Relaxed structures: Rh5Co7

In Rh5Co7, every Rh atom was replaced by Cu or Ir. Each began in the structure of Rh5Co7, and the atoms and the lattice relaxed within its symmetry.

Cu5Co7 (P3m1), held on the lattice of Rh5Co7, spin-polarized, relaxed in PBEsol:
{"group": "P3m1", "cell": {"a": 2.595, "c": 24.664}, "sites": [["Co", "1a", 0, 0, 0.2912], ["Co", "1a", 0, 0, 0.6252], ["Co", "1a", 0, 0, 0.7955], ["Co", "1c", "2/3", "1/3", 0.0428], ["Co", "1c", "2/3", "1/3", 0.2125], ["Co", "1c", "2/3", "1/3", 0.3697], ["Co", "1c", "2/3", "1/3", 0.8725], ["Cu", "1a", 0, 0, 0.1273], ["Cu", "1a", 0, 0, 0.4545], ["Cu", "1a", 0, 0, 0.9582], ["Cu", "1c", "2/3", "1/3", 0.5409], ["Cu", "1c", "2/3", "1/3", 0.7098]]}
